Relaxed structures: HfSnO4

The crystal structure of HfSnO4 was changed from R-3m to P21/c or Cmmm. The composition was held, and the atoms and the lattice relaxed within each structure's symmetry.

HfSnO4 (R-3m), unstable to distortion according to a learned potential, relaxed in PBEsol (Quantum ESPRESSO):
{"group": "R-3m", "cell": {"a": 3.543, "c": 35.867}, "sites": [["Hf", "6c", 0, 0, 0.1258], ["O", "6c", 0, 0, 0.0636], ["O", "6c", 0, 0, 0.1868], ["O", "6c", 0, 0, 0.3124], ["O", "6c", 0, 0, 0.4383], ["Sn", "6c", 0, 0, 0.3754]]}
